Relaxed structures from a DFT study of interstitial Mg in ZrO2 (Pca21)

They can include metastable forms and reference structures, such as a clean host or a free molecule. Learned potentials proposed many of the starting structures, and made any amorphous part.

A periodic cell (MgO128Zr64, charge +2), relaxed in r2SCAN:
193
Lattice="0 10.1442 10.1948 0 10.1442 -10.1948 -10.5722 10.1442 0" pbc="T T T"
O -1.122 10.279 -8.879
O -3.858 15.035 -8.914
O -6.491 15.423 -8.912
O -1.936 13.011 -8.395
O -7.177 18.106 -8.363
Zr -0.192 8.908 -7.568
Zr -2.799 11.342 -7.623
Zr -5.44 14.034 -7.649
Zr -8.07 16.393 -7.642
O -4.068 15.035 -6.364
O -6.715 15.401 -6.363
O -9.382 20.15 -6.398
O -1.463 10.313 -6.332
O -8.674 17.43 -5.865
O -0.734 7.928 -5.823
O -3.367 12.332 -5.811
O -5.992 13.026 -5.821
O -0.744 13.023 -5.826
O -3.356 17.416 -5.831
O -5.996 18.072 -5.828
O -8.716 22.521 -5.668
Zr -2.519 8.94 -5.082
Zr -5.131 11.327 -5.099
Zr -7.757 14.021 -5.096
Zr -2.49 14.043 -5.097
Zr -10.411 16.369 -5.089
Zr -5.125 16.393 -5.091
Zr -7.763 19.071 -5.09
Zr -10.481 21.479 -5.065
O -1.206 5.249 -3.81
O -3.877 9.95 -3.822
O -6.521 10.329 -3.809
O -1.235 10.308 -3.81
O -9.142 15.029 -3.821
O -3.872 15.009 -3.804
O -6.498 15.386 -3.815
O -1.228 15.397 -3.812
O -9.153 20.097 -3.839
O -3.861 20.1 -3.814
O -6.501 20.477 -3.821
O -9.154 25.164 -3.813
O -1.92 7.948 -3.268
O -7.205 13.013 -3.274
O -1.915 13.006 -3.3
O -9.84 17.416 -3.3
O -4.572 17.403 -3.268
O -7.204 18.1 -3.288
O -1.936 18.095 -3.27
O -7.201 23.173 -3.295
O -4.568 12.311 -3.245
O -9.892 22.443 -3.215
Zr -0.133 8.967 -2.559
Zr -8.131 11.309 -2.639
Zr -2.762 11.306 -2.595
Zr -8.089 16.421 -2.577
Zr -2.808 16.396 -2.559
Zr -8.081 21.471 -2.564
Zr -0.158 3.877 -2.545
Zr -2.794 6.259 -2.548
Zr -5.462 8.953 -2.549
Zr -5.438 14.002 -2.542
Zr -0.157 14.023 -2.54
Zr -5.428 19.118 -2.547
O -1.416 5.266 -1.269
O -3.998 9.915 -1.283
O -1.387 10.344 -1.271
O -4.063 15.009 -1.255
O -9.359 15.082 -1.284
O -6.672 15.428 -1.295
O -1.414 15.418 -1.269
O -9.324 20.094 -1.28
O -4.058 20.101 -1.263
O -6.694 20.485 -1.276
O -9.344 25.171 -1.271
O -6.789 10.348 -1.231
O -3.25 12.369 -0.783
O -8.694 12.475 -0.811
O -8.647 27.529 -0.778
O -0.708 2.895 -0.723
O -3.327 7.253 -0.72
O -5.987 7.953 -0.736
O -0.667 7.964 -0.738
O -0.671 13.06 -0.701
O -8.608 17.4 -0.724
O -3.335 17.404 -0.724
O -5.975 18.107 -0.725
O -0.709 18.097 -0.732
O -8.605 22.481 -0.731
O -3.357 22.497 -0.746
O -5.982 23.181 -0.721
O -6.04 12.923 -0.644
Zr -2.481 3.896 -0.007
Zr -5.099 6.246 -0.006
Zr -7.755 8.81 0.043
Zr -2.41 8.932 -0.004
Zr -4.805 11.315 0.003
Zr -10.436 11.354 0.04
Zr -2.437 14.077 0.008
Zr -7.8 14.245 -0.048
Zr -10.418 16.42 0.009
Zr -5.089 16.425 -0.006
Zr -7.749 19.112 -0.009
Zr -2.462 19.1 0.011
Zr -10.377 21.481 -0.012
Zr -5.106 21.479 0.001
Zr -7.759 24.182 -0.003
Zr -10.409 26.544 -0.023
Mg -7.408 11.562 0.218
O -8.787 10.312 1.15
O -6.257 10.339 1.247
O -1.219 5.262 1.279
O -3.701 9.991 1.297
O -1.141 10.336 1.293
O -3.843 15.044 1.281
O -9.142 15.066 1.283
O -6.504 15.397 1.266
O -1.19 15.429 1.29
O -9.106 20.115 1.273
O -3.813 20.12 1.288
O -6.473 20.477 1.279
O -9.137 25.218 1.282
O -7.272 12.95 1.673
O -9.767 27.693 1.712
O -4.539 7.29 1.792
O -1.886 7.937 1.812
O -4.468 12.383 1.797
O -1.892 13.042 1.809
O -9.84 17.419 1.824
O -4.563 17.412 1.82
O -7.205 18.102 1.829
O -1.926 18.077 1.841
O -9.828 22.498 1.817
O -4.571 22.48 1.833
O -7.209 23.187 1.824
O -9.89 12.368 1.906
Zr -2.796 6.262 2.545
Zr -0.13 8.965 2.548
Zr -5.44 14.024 2.506
Zr -0.141 14.029 2.543
Zr -5.433 19.112 2.542
Zr -8.069 21.48 2.542
Zr -0.176 3.905 2.559
Zr -5.388 8.964 2.554
Zr -2.719 11.36 2.592
Zr -8.085 16.432 2.569
Zr -2.802 16.388 2.555
Zr -8.07 11.463 2.851
O -1.432 5.268 3.837
O -4.057 9.976 3.834
O -6.712 10.27 3.845
O -1.408 10.316 3.849
O -9.348 15.026 3.837
O -4.09 14.993 3.821
O -6.691 15.388 3.817
O -1.425 15.395 3.839
O -9.334 20.101 3.819
O -4.081 20.096 3.837
O -6.701 20.477 3.831
O -9.348 25.181 3.826
O -6.138 12.894 4.19
O -0.73 13.001 4.341
O -0.701 7.952 4.379
O -3.373 12.351 4.385
O -8.634 17.395 4.385
O -3.358 17.383 4.373
O -5.998 18.089 4.361
O -8.637 22.474 4.378
Zr -2.472 8.946 5.112
Zr -5.115 11.32 5.1
Zr -2.479 14.033 5.109
Zr -7.752 14.098 5.124
Zr -10.426 16.402 5.107
Zr -5.118 16.399 5.086
Zr -7.757 19.099 5.08
Zr -10.415 21.462 5.078
O -1.216 10.336 6.395
O -3.856 15.043 6.375
O -6.498 15.397 6.366
O -9.162 20.077 6.353
O -4.572 12.35 6.889
O -1.926 13.028 6.926
O -9.866 17.401 6.927
O -4.573 17.426 6.916
O -7.212 18.094 6.914
O -9.865 22.481 6.879
Zr -2.798 11.324 7.648
Zr -8.09 16.391 7.625
Zr -0.16 8.965 7.658
Zr -5.436 14.028 7.661
O -4.058 15.034 8.924
O -6.704 15.409 8.919
O -9.395 20.148 8.923
O -1.44 10.346 8.959

A periodic cell (MgO128Zr64), relaxed in r2SCAN:
193
Lattice="0 10.1442 10.1948 0 10.1442 -10.1948 -10.5722 10.1442 0" pbc="T T T"
O -1.247 10.332 -8.932
O -3.856 15.022 -8.912
O -6.491 15.409 -8.906
O -9.189 20.11 -8.916
O -1.928 13.031 -8.361
O -7.241 18.089 -8.272
Zr -0.144 8.968 -7.68
Zr -2.819 11.336 -7.669
Zr -5.454 14.015 -7.633
Zr -8.103 16.388 -7.636
O -1.389 10.37 -6.407
O -4.065 15.027 -6.371
O -6.714 15.379 -6.358
O -9.341 20.08 -6.362
O -0.684 7.952 -5.843
O -3.366 12.342 -5.841
O -5.983 12.998 -5.8
O -0.702 13.031 -5.816
O -8.627 17.37 -5.784
O -3.344 17.383 -5.808
O -5.98 18.09 -5.805
O -8.626 22.471 -5.816
Zr -2.417 8.99 -5.219
Zr -5.103 11.296 -5.069
Zr -7.766 14.009 -5.093
Zr -2.477 14.037 -5.123
Zr -10.403 16.391 -5.107
Zr -5.128 16.391 -5.088
Zr -7.762 19.091 -5.102
Zr -10.385 21.471 -5.099
O -3.662 10.03 -3.869
O -1.203 5.213 -3.825
O -6.588 10.298 -3.814
O -1.13 10.284 -3.828
O -9.147 15.005 -3.817
O -3.86 15.012 -3.821
O -6.505 15.39 -3.813
O -1.22 15.421 -3.82
O -9.113 20.085 -3.806
O -3.867 20.086 -3.826
O -6.5 20.46 -3.819
O -9.152 25.192 -3.811
O -1.922 7.863 -3.32
O -4.586 12.327 -3.269
O -7.235 13.016 -3.258
O -1.922 13.055 -3.319
O -9.873 17.383 -3.277
O -4.582 17.386 -3.267
O -7.22 18.081 -3.272
O -1.95 18.102 -3.265
O -9.86 22.482 -3.273
O -7.226 23.14 -3.257
Zr -2.758 6.043 -2.581
Zr -8.15 11.318 -2.554
Zr -0.144 14.049 -2.572
Zr -8.09 16.383 -2.56
Zr -2.805 16.39 -2.556
Zr -5.451 19.091 -2.558
Zr -0.137 3.855 -2.546
Mg -3.415 8.666 -2.482
Zr -0.131 8.938 -2.541
Zr -2.782 11.456 -2.522
Zr -5.465 14.029 -2.54
Zr -8.097 21.464 -2.545
Zr -6.037 8.835 -2.398
O -1.409 5.224 -1.261
O -4.195 9.945 -1.312
O -1.564 10.197 -1.308
O -9.353 15.028 -1.274
O -4.069 15.018 -1.266
O -6.714 15.407 -1.266
O -1.43 15.375 -1.267
O -9.398 20.12 -1.266
O -4.084 20.095 -1.281
O -6.726 20.464 -1.28
O -9.369 25.12 -1.253
O -6.769 10.448 -1.189
O -3.292 7.351 -0.869
O -0.766 12.95 -0.791
O -8.636 17.411 -0.754
O -0.727 2.868 -0.732
O -0.682 7.943 -0.688
O -3.376 12.335 -0.72
O -8.684 12.37 -0.744
O -5.993 13.047 -0.711
O -3.349 17.391 -0.735
O -5.989 18.099 -0.725
O -0.711 18.096 -0.701
O -8.636 22.472 -0.693
O -3.361 22.474 -0.726
O -6.01 23.175 -0.715
O -8.67 27.417 -0.568
O -5.966 7.951 -0.494
Zr -2.47 3.854 0.018
Zr -5.095 6.225 0.023
Zr -7.816 8.914 -0.02
Zr -10.433 11.324 0.01
Zr -5.158 11.308 -0.012
Zr -7.764 14.019 0.002
Zr -2.497 14.039 0.011
Zr -10.398 16.394 -0.005
Zr -5.126 16.395 -0.005
Zr -7.775 19.096 -0.014
Zr -2.493 19.09 -0.006
Zr -10.409 21.485 0.012
Zr -5.132 21.469 -0.027
Zr -7.772 24.194 -0.002
Zr -10.446 26.519 0.026
Zr -2.46 8.93 0.158
O -1.214 5.258 1.285
O -3.869 9.973 1.286
O -6.519 10.318 1.304
O -1.195 10.315 1.282
O -9.14 15.027 1.281
O -3.864 15.028 1.294
O -6.496 15.406 1.293
O -1.245 15.382 1.299
O -9.136 20.098 1.277
O -3.871 20.116 1.255
O -6.516 20.498 1.254
O -9.164 25.141 1.3
O -4.508 7.277 1.802
O -9.865 12.336 1.833
O -4.582 12.346 1.838
O -7.227 13.021 1.827
O -1.927 13.005 1.809
O -9.856 17.404 1.793
O -4.562 17.424 1.783
O -7.22 18.103 1.781
O -9.867 22.476 1.814
O -4.579 22.486 1.803
O -7.226 23.189 1.837
O -1.904 7.937 1.887
O -1.95 18.111 1.854
O -9.892 27.519 1.871
Zr -5.476 8.944 2.539
Zr -8.089 11.315 2.544
Zr -8.082 16.399 2.533
Zr -5.442 19.119 2.487
Zr -8.083 21.485 2.527
Zr -0.138 3.889 2.555
Zr -2.802 6.221 2.572
Zr -0.12 8.939 2.565
Zr -2.824 11.338 2.555
Zr -5.452 14.037 2.573
Zr -0.17 14.03 2.556
Zr -2.84 16.41 2.579
O -1.407 5.263 3.834
O -4.075 9.944 3.822
O -6.709 10.324 3.837
O -1.427 10.324 3.819
O -9.351 15.034 3.834
O -1.441 15.398 3.836
O -9.35 20.126 3.799
O -4.05 20.1 3.803
O -6.687 20.5 3.802
O -9.368 25.154 3.842
O -4.109 15.067 3.853
O -6.742 15.422 3.856
O -5.992 18.109 4.226
O -8.703 17.457 4.267
O -0.701 7.967 4.404
O -3.365 12.328 4.367
O -6.002 13.017 4.377
O -0.731 13.008 4.362
O -3.373 17.423 4.405
O -8.65 22.475 4.364
Zr -7.773 19.116 4.989
Zr -2.49 8.954 5.086
Zr -5.143 11.308 5.089
Zr -7.766 14.041 5.119
Zr -2.499 14.018 5.073
Zr -10.392 16.403 5.105
Zr -10.428 21.455 5.074
Zr -5.213 16.49 5.17
O -9.172 20.052 6.347
O -1.239 10.342 6.367
O -3.874 14.997 6.368
O -6.474 15.305 6.39
O -7.128 17.793 6.492
O -4.589 12.312 6.922
O -1.954 13.034 6.93
O -9.887 22.455 6.894
O -9.866 17.408 6.966
O -4.595 17.424 7.031
Zr -0.186 8.972 7.64
Zr -2.816 11.319 7.632
Zr -5.461 14.001 7.647
Zr -8.136 16.468 7.741
O -1.463 10.318 8.919
O -4.028 15.016 8.927
O -6.687 15.427 8.938
O -9.426 20.135 8.922

A periodic cell (MgO128Zr64, charge -2), relaxed in r2SCAN:
193
Lattice="0 10.1442 10.1948 0 10.1442 -10.1948 -10.5722 10.1442 0" pbc="T T T"
O -1.248 10.334 -8.887
O -3.847 15.014 -8.907
O -6.459 15.325 -8.885
O -1.901 12.989 -8.401
O -7.162 18.087 -7.888
Zr -0.099 9.055 -7.652
Zr -8.1 16.301 -7.67
Zr -2.82 11.318 -7.646
Zr -5.432 13.999 -7.614
O -4.06 15.023 -6.363
O -9.333 20.208 -6.357
O -1.433 10.338 -6.349
O -6.686 15.389 -6.347
O -0.685 7.981 -5.832
O -3.357 12.325 -5.831
O -5.993 13.008 -5.788
O -0.686 13.026 -5.789
O -8.664 17.391 -5.764
O -3.343 17.402 -5.82
O -5.909 18.168 -5.626
O -8.674 22.409 -5.26
Zr -2.495 8.941 -5.108
Zr -5.131 11.291 -5.095
Zr -7.778 14.028 -5.099
Zr -2.486 14.025 -5.102
Zr -10.422 16.412 -5.1
Zr -5.127 16.397 -5.083
Zr -7.766 19.094 -5.138
Zr -10.489 21.437 -5.005
O -1.237 5.25 -3.826
O -3.888 9.938 -3.811
O -6.527 10.317 -3.826
O -1.277 10.293 -3.79
O -9.158 15.036 -3.83
O -3.869 15.022 -3.825
O -6.52 15.413 -3.82
O -1.253 15.39 -3.827
O -9.196 20.031 -3.803
O -3.869 20.085 -3.804
O -6.539 20.499 -3.814
O -9.216 25.151 -3.815
O -1.94 7.935 -3.282
O -4.574 12.32 -3.288
O -7.234 13.047 -3.273
O -1.948 13.007 -3.277
O -1.931 18.083 -3.265
O -9.905 17.372 -3.232
O -4.587 17.381 -3.221
O -7.258 18.125 -3.242
O -7.232 23.213 -3.188
O -9.993 22.371 -3.054
Zr -0.175 3.898 -2.581
Zr -8.133 11.317 -2.631
Zr -2.819 11.303 -2.556
Zr -5.444 14.02 -2.576
Zr -8.107 16.417 -2.58
Zr -2.806 16.391 -2.557
Zr -5.476 19.104 -2.563
Zr -8.12 21.49 -2.579
Zr -2.835 6.269 -2.549
Zr -0.16 8.949 -2.533
Zr -5.546 8.966 -2.482
Zr -0.178 14.028 -2.529
O -1.439 5.274 -1.277
O -1.427 10.329 -1.259
O -6.707 10.525 -1.292
O -9.357 15.039 -1.298
O -4.055 15.022 -1.281
O -1.409 15.402 -1.282
O -6.688 15.453 -1.299
O -9.355 20.082 -1.255
O -4.112 20.097 -1.267
O -6.734 20.485 -1.28
O -9.317 25.177 -1.269
O -4.071 9.928 -1.246
O -1.516 20.461 -1.216
O -8.685 12.413 -0.751
O -5.943 13.068 -0.776
O -0.726 2.912 -0.746
O -3.383 7.263 -0.712
O -6.127 7.891 -0.693
O -0.712 7.946 -0.713
O -3.309 12.335 -0.737
O -0.698 13.064 -0.661
O -8.638 17.391 -0.72
O -3.37 17.378 -0.71
O -5.991 18.107 -0.713
O -0.781 18.081 -0.688
O -8.614 22.468 -0.669
O -3.364 22.477 -0.719
O -5.989 23.193 -0.691
Zr -7.743 14.108 -0.086
Zr -2.496 3.9 -0.012
Zr -5.14 6.226 -0.001
Zr -2.47 8.953 0.009
Zr -10.547 11.349 0.013
Zr -5.007 11.354 0.025
Zr -2.479 14.068 0
Zr -10.416 16.389 -0.011
Zr -5.123 16.392 -0.011
Zr -7.771 19.101 -0.014
Zr -2.515 19.063 0.03
Zr -10.393 21.486 -0.009
Zr -5.148 21.469 -0.012
Zr -7.767 24.207 0.003
Zr -10.333 26.528 0.014
Mg -7.731 11.116 0.304
Zr -7.885 8.354 0.435
O -9.134 9.99 1.152
O -6.332 10.052 1.154
O -9.146 14.991 1.25
O -1.216 5.248 1.27
O -3.751 9.99 1.307
O -1.178 10.324 1.286
O -3.892 15.029 1.271
O -6.544 15.341 1.265
O -1.248 15.442 1.282
O -9.136 20.079 1.275
O -3.883 20.099 1.286
O -6.513 20.466 1.271
O -9.253 25.043 1.306
O -7.1 12.69 1.438
O -9.766 27.693 1.717
O -4.578 7.252 1.815
O -1.925 7.938 1.814
O -4.529 12.328 1.847
O -1.944 13.046 1.819
O -9.858 17.383 1.806
O -4.575 17.405 1.814
O -7.214 18.065 1.817
O -4.576 22.46 1.829
O -9.803 12.329 1.946
O -1.921 18.111 1.87
O -9.898 22.428 1.87
O -7.232 23.166 1.861
Zr -0.142 3.876 2.549
Zr -2.806 6.249 2.543
Zr -0.143 8.948 2.527
Zr -0.193 14.017 2.548
Zr -8.094 16.354 2.542
Zr -2.81 16.393 2.534
Zr -5.466 19.096 2.537
Zr -8.107 21.473 2.539
Zr -5.373 8.965 2.602
Zr -2.755 11.345 2.578
Zr -5.535 14.003 2.558
Zr -8.001 11.799 3.078
O -1.451 5.232 3.814
O -6.652 10.327 3.829
O -1.401 10.322 3.85
O -4.082 14.986 3.823
O -9.399 15.085 3.839
O -1.434 15.405 3.828
O -6.625 15.515 3.838
O -9.354 20.085 3.815
O -4.065 20.084 3.826
O -6.713 20.477 3.813
O -9.378 25.159 3.837
O -4 9.955 3.852
O -0.731 7.941 4.324
O -6.111 12.878 4.261
O -8.638 17.4 4.339
O -3.374 12.335 4.397
O -0.748 13.001 4.371
O -3.341 17.379 4.386
O -5.969 18.128 4.373
O -8.64 22.462 4.382
Zr -2.452 8.948 5.12
Zr -5.109 11.278 5.103
Zr -2.5 14.038 5.095
Zr -7.779 14.108 5.063
Zr -10.46 16.402 5.075
Zr -5.121 16.411 5.097
Zr -7.772 19.082 5.066
Zr -10.42 21.447 5.094
O -9.141 20.079 6.342
O -1.198 10.312 6.42
O -3.877 15.044 6.379
O -6.508 15.407 6.361
O -9.883 17.419 6.784
O -9.87 22.527 6.85
O -4.595 12.336 6.915
O -1.954 13.022 6.933
O -7.218 18.076 6.87
O -4.603 17.434 6.97
Zr -8.136 16.394 7.582
Zr -0.114 8.895 7.738
Zr -2.814 11.313 7.653
Zr -5.479 14.026 7.65
O -9.529 20.358 8.819
O -4.075 15.019 8.932
O -6.727 15.429 8.912
O -8.915 17.614 9.104

A periodic cell (MgO128Zr64, charge -1, atomic moments summing to 0.7 μB), relaxed in r2SCAN:
193
Lattice="0 10.1442 10.1948 0 10.1442 -10.1948 -10.5722 10.1442 0" pbc="T T T"
O -1.237 10.332 -8.885
O -3.856 15.021 -8.909
O -6.464 15.329 -8.888
O -1.924 12.994 -8.402
O -7.157 18.098 -7.922
Zr -8.099 16.312 -7.677
Zr -0.11 9.053 -7.639
Zr -2.825 11.321 -7.642
Zr -5.438 14.002 -7.615
O -4.061 15.021 -6.362
O -1.444 10.334 -6.344
O -6.691 15.388 -6.349
O -9.349 20.185 -6.333
O -0.697 7.967 -5.843
O -3.368 12.322 -5.825
O -6 13.005 -5.793
O -0.712 13.024 -5.795
O -8.669 17.388 -5.779
O -3.348 17.403 -5.821
O -5.916 18.152 -5.635
O -8.699 22.417 -5.326
Zr -2.502 8.933 -5.105
Zr -5.136 11.293 -5.092
Zr -7.778 14.027 -5.096
Zr -2.494 14.027 -5.1
Zr -10.423 16.405 -5.098
Zr -5.13 16.389 -5.079
Zr -7.77 19.069 -5.112
Zr -10.507 21.446 -5.005
O -1.236 5.248 -3.823
O -3.891 9.935 -3.814
O -6.532 10.307 -3.826
O -1.276 10.287 -3.789
O -9.159 15.031 -3.824
O -3.873 15.015 -3.815
O -6.52 15.403 -3.814
O -1.249 15.389 -3.829
O -9.19 20.044 -3.794
O -3.871 20.093 -3.809
O -6.532 20.497 -3.808
O -9.207 25.148 -3.816
O -1.94 7.933 -3.281
O -4.579 12.312 -3.274
O -7.23 13.039 -3.267
O -1.944 13.003 -3.282
O -1.934 18.087 -3.256
O -9.896 17.379 -3.243
O -4.586 17.382 -3.222
O -7.254 18.119 -3.236
O -7.227 23.197 -3.223
O -9.978 22.385 -3.079
Zr -0.175 3.896 -2.574
Zr -2.836 6.267 -2.551
Zr -8.134 11.313 -2.625
Zr -2.811 11.299 -2.565
Zr -5.449 14.011 -2.557
Zr -8.109 16.411 -2.574
Zr -2.807 16.391 -2.556
Zr -5.468 19.105 -2.561
Zr -8.118 21.481 -2.568
Zr -0.157 8.949 -2.533
Zr -5.543 8.959 -2.491
Zr -0.181 14.028 -2.528
O -1.444 5.275 -1.277
O -4.052 9.912 -1.26
O -1.421 10.331 -1.258
O -6.694 10.518 -1.287
O -9.364 15.048 -1.291
O -4.055 15.018 -1.27
O -1.409 15.403 -1.281
O -6.686 15.452 -1.295
O -9.354 20.084 -1.252
O -4.106 20.1 -1.269
O -6.729 20.486 -1.277
O -9.32 25.182 -1.27
O -1.506 20.47 -1.217
O -3.301 12.335 -0.75
O -8.688 12.432 -0.754
O -0.73 2.915 -0.738
O -3.386 7.263 -0.717
O -6.127 7.911 -0.685
O -0.709 7.945 -0.715
O -5.96 13.05 -0.732
O -0.696 13.063 -0.667
O -8.638 17.392 -0.715
O -3.366 17.382 -0.71
O -5.991 18.113 -0.712
O -0.779 18.084 -0.686
O -8.618 22.474 -0.678
O -3.373 22.485 -0.734
O -5.997 23.191 -0.708
Zr -7.755 14.132 -0.072
Zr -2.506 3.903 -0.014
Zr -5.148 6.235 -0.001
Zr -2.461 8.945 0.006
Zr -4.977 11.324 -0.008
Zr -10.536 11.36 0.024
Zr -2.468 14.063 -0.004
Zr -10.42 16.393 -0.007
Zr -5.118 16.407 -0.018
Zr -7.773 19.108 -0.017
Zr -2.508 19.073 0.024
Zr -10.393 21.485 -0.003
Zr -5.148 21.474 -0.011
Zr -7.771 24.212 0.003
Zr -10.333 26.533 0.013
Mg -7.694 11.185 0.297
Zr -7.897 8.396 0.419
O -9.076 10.066 1.21
O -6.335 10.136 1.197
O -1.225 5.251 1.268
O -3.754 9.985 1.301
O -1.182 10.325 1.29
O -9.138 15.011 1.267
O -3.879 15.025 1.278
O -6.517 15.352 1.266
O -1.242 15.445 1.284
O -9.138 20.081 1.281
O -3.878 20.102 1.285
O -6.512 20.468 1.272
O -9.252 25.055 1.308
O -7.175 12.791 1.519
O -9.757 27.724 1.697
O -4.579 7.259 1.814
O -1.925 7.937 1.814
O -4.527 12.336 1.814
O -1.944 13.041 1.816
O -9.865 17.388 1.817
O -4.573 17.404 1.814
O -7.216 18.075 1.81
O -4.581 22.462 1.827
O -1.921 18.114 1.869
O -9.896 22.432 1.87
O -7.234 23.165 1.853
O -9.837 12.346 1.956
Zr -0.174 3.884 2.546
Zr -2.814 6.252 2.543
Zr -0.152 8.953 2.536
Zr -5.455 14.014 2.506
Zr -0.193 14.017 2.549
Zr -8.095 16.393 2.539
Zr -2.8 16.406 2.538
Zr -5.461 19.103 2.53
Zr -8.107 21.476 2.544
Zr -5.378 8.968 2.602
Zr -2.755 11.341 2.576
Zr -8.028 11.693 3.057
O -1.448 5.239 3.815
O -9.372 15.028 3.826
O -4.102 14.988 3.82
O -6.671 15.416 3.799
O -1.443 15.397 3.83
O -9.357 20.079 3.825
O -4.075 20.078 3.828
O -6.716 20.465 3.817
O -9.381 25.158 3.838
O -4.019 9.967 3.854
O -6.67 10.3 3.854
O -1.414 10.319 3.854
O -6.182 12.851 4.171
O -0.73 7.933 4.332
O -8.637 17.381 4.338
O -5.994 18.093 4.345
O -3.408 12.357 4.374
O -0.757 12.992 4.371
O -3.351 17.372 4.389
O -8.643 22.46 4.388
Zr -2.454 8.939 5.128
Zr -5.12 11.29 5.102
Zr -2.498 14.034 5.102
Zr -7.779 14.098 5.101
Zr -10.451 16.385 5.063
Zr -5.135 16.407 5.087
Zr -7.778 19.084 5.067
Zr -10.423 21.447 5.1
O -6.513 15.392 6.343
O -1.197 10.308 6.423
O -3.88 15.043 6.374
O -9.142 20.073 6.355
O -9.891 17.413 6.776
O -4.595 12.348 6.89
O -1.953 13.018 6.928
O -7.212 18.068 6.859
O -9.871 22.519 6.86
O -4.61 17.426 6.95
Zr -8.144 16.405 7.585
Zr -0.108 8.895 7.741
Zr -2.811 11.31 7.653
Zr -5.472 14.029 7.654
O -4.082 15.024 8.929
O -6.73 15.434 8.903
O -9.507 20.34 8.855
O -8.916 17.625 9.093

A periodic cell (MgO64Zr32), relaxed in r2SCAN:
97
Lattice="10.5722 0 0 5.2861 -10.1442 0 5.2861 0 -10.1948" pbc="T T T"
Zr 10.631 -8.901 -10.19
Zr 13.401 -1.238 -10.19
Mg 13.589 -8.933 -10.004
Zr 7.959 -1.683 -9.867
O 12.189 -10.132 -8.968
O 14.772 -10.006 -8.913
O 19.977 -9.977 -8.894
O 17.172 -5.372 -8.879
O 11.988 -5.253 -8.926
O 9.39 -4.952 -8.902
O 14.611 -4.88 -8.931
O 12.104 -0.17 -8.893
O 6.127 -2.668 -8.557
O 13.849 -7.404 -8.527
O 16.595 -7.987 -8.351
O 8.641 -7.285 -8.41
O 11.297 -2.868 -8.396
O 13.964 -2.204 -8.353
O 11.25 -7.966 -8.302
O 8.705 -2.17 -8.041
Zr 15.654 -6.295 -7.691
Zr 7.76 -3.954 -7.715
Zr 13.053 -3.883 -7.662
Zr 18.374 -8.93 -7.605
Zr 10.412 -6.29 -7.627
Zr 10.466 -1.176 -7.613
Zr 5.139 -1.144 -7.641
Zr 13.053 -8.917 -7.372
O 6.462 -5.293 -6.376
O 11.813 -5.299 -6.384
O 9.137 -4.917 -6.375
O 14.438 -4.913 -6.393
O 9.148 -9.969 -6.343
O 14.441 -10 -6.294
O 6.494 -0.189 -6.341
O 11.805 -0.186 -6.346
O 15.024 -7.379 -5.953
O 12.51 -2.917 -5.859
O 4.579 -2.219 -5.898
O 7.192 -7.961 -5.798
O 9.824 -7.299 -5.809
O 7.196 -2.911 -5.816
O 12.43 -7.946 -5.699
O 9.908 -2.184 -5.743
Zr 16.001 -8.994 -5.085
Zr 8.07 -6.253 -5.096
Zr 13.388 -6.223 -5.093
Zr 5.452 -3.882 -5.109
Zr 10.7 -3.93 -5.142
Zr 8.112 -1.268 -5.055
Zr 13.372 -1.23 -5.13
Zr 10.679 -8.986 -5.035
O 14.632 -4.92 -3.858
O 9.316 -10.001 -3.814
O 14.672 -9.99 -3.763
O 11.96 -5.315 -3.832
O 6.699 -5.249 -3.822
O 9.338 -4.915 -3.828
O 6.7 -0.207 -3.811
O 12 -0.237 -3.832
O 11.252 -2.912 -3.414
O 3.389 -2.243 -3.365
O 5.989 -7.922 -3.344
O 8.635 -7.279 -3.274
O 13.937 -7.29 -3.31
O 5.98 -2.869 -3.254
O 11.248 -8.011 -3.197
O 8.641 -2.195 -3.234
Zr 7.717 -8.998 -2.633
Zr 13.088 -9.004 -2.581
Zr 5.118 -6.251 -2.566
Zr 7.749 -3.873 -2.566
Zr 13.002 -3.886 -2.645
Zr 10.386 -6.296 -2.538
Zr 10.486 -1.258 -2.468
Zr 5.057 -1.183 -2.496
O 6.399 -10.134 -1.304
O 9.159 -9.842 -1.291
O 11.821 -5.274 -1.282
O 6.49 -5.232 -1.292
O 9.182 -4.869 -1.305
O 3.849 -4.82 -1.314
O 6.542 -0.259 -1.263
O 14.391 -9.955 -1.226
O 12.244 -2.664 -1.15
O 12.554 -7.926 -0.756
O 7.15 -7.816 -0.789
O 4.554 -7.204 -0.753
O 7.191 -2.914 -0.71
O 4.474 -2.196 -0.676
O 9.815 -2.216 -0.708
O 9.813 -7.317 -0.631
Zr 10.974 -8.978 -0.008
Zr 13.379 -6.152 -0.01
Zr 8.072 -6.091 -0.05
Zr 5.414 -3.885 -0.009
Zr 10.845 -3.895 -0.006
